Relaxed structures: HfZrTiS3Se3

In HfZrTiS3Se3, every Ti atom was replaced by Sn or Pt. Each began in the structure of HfZrTiS3Se3, and the atoms and the lattice relaxed within its symmetry.

HfZrTiS3Se3 (Cm), relaxed in r2SCAN+D3(BJ) (VASP):
{"group": "Cm", "cell": {"a": 18.861, "b": 3.636, "c": 5.971, "beta": 90.09}, "sites": [["Hf", "2a", 0.3355, 0, 0.9877], ["S", "2a", 0.0495, 0.5, 0.7651], ["S", "2a", 0.224, 0, 0.7498], ["S", "2a", 0.3929, 0.5, 0.7598], ["Se", "2a", 0.1069, 0, 0.2555], ["Se", "2a", 0.2787, 0.5, 0.2578], ["Se", "2a", 0.4481, 0, 0.2517], ["Ti", "2a", 0.4997, 0.5, 0.9907], ["Zr", "2a", 0.1647, 0.5, 0.9819]]}

HfZrSnS3Se3 (Cm), relaxed in rev-vdW-DF2 (VASP):
{"group": "Cm", "cell": {"a": 19.486, "b": 3.717, "c": 6.025, "beta": 91.2}, "sites": [["Hf", "2a", 0.3309, 0, 0.042], ["S", "2a", 0.0571, 0.5, 0.2384], ["S", "2a", 0.2206, 0, 0.2478], ["S", "2a", 0.3887, 0.5, 0.2554], ["Se", "2a", 0.114, 0, 0.7249], ["Se", "2a", 0.2807, 0.5, 0.7536], ["Se", "2a", 0.4371, 0, 0.7461], ["Sn", "2a", 0.0021, 0, 0.9921], ["Zr", "2a", 0.1689, 0.5, 0.9996]]}

HfZrPtS3Se3 (Cm), relaxed in rev-vdW-DF2 (VASP):
{"group": "Cm", "cell": {"a": 18.221, "b": 3.688, "c": 5.953, "beta": 91.52}, "sites": [["Hf", "2a", 0.3331, 0, 0.0307], ["Pt", "2a", 0.0061, 0, 0.0038], ["S", "2a", 0.0494, 0.5, 0.2487], ["S", "2a", 0.2177, 0, 0.2462], ["S", "2a", 0.3989, 0.5, 0.2539], ["Se", "2a", 0.1063, 0, 0.7089], ["Se", "2a", 0.2817, 0.5, 0.7441], ["Se", "2a", 0.4511, 0, 0.7627], ["Zr", "2a", 0.1556, 0.5, 0.001]]}

HfZrSnS3Se3 (Cm), held on the lattice of HfZrTiS3Se3, relaxed in r2SCAN+D3(BJ) (VASP):
{"group": "Cm", "cell": {"a": 18.86, "b": 3.636, "c": 5.97, "beta": 90.1}, "sites": [["Hf", "2a", 0.3318, 0, 0.9668], ["S", "2a", 0.0542, 0.5, 0.7543], ["S", "2a", 0.2198, 0, 0.7484], ["S", "2a", 0.3882, 0.5, 0.7414], ["Se", "2a", 0.1142, 0, 0.2765], ["Se", "2a", 0.2821, 0.5, 0.2527], ["Se", "2a", 0.441, 0, 0.2589], ["Sn", "2a", 0.0009, 0, 0.002], ["Zr", "2a", 0.1677, 0.5, 0.9988]]}

HfZrSnS3Se3 (Cm), held on the lattice of HfZrTiS3Se3, relaxed in rev-vdW-DF2 (VASP):
{"group": "Cm", "cell": {"a": 18.79, "b": 3.625, "c": 5.943, "beta": 90.1}, "sites": [["Hf", "2a", 0.3312, 0, 0.9629], ["S", "2a", 0.0554, 0.5, 0.7481], ["S", "2a", 0.2186, 0, 0.7445], ["S", "2a", 0.3875, 0.5, 0.7339], ["Se", "2a", 0.1153, 0, 0.2856], ["Se", "2a", 0.2828, 0.5, 0.2576], ["Se", "2a", 0.4399, 0, 0.2635], ["Sn", "2a", 0.0015, 0, 0.0023], ["Zr", "2a", 0.1678, 0.5, 0.0017]]}
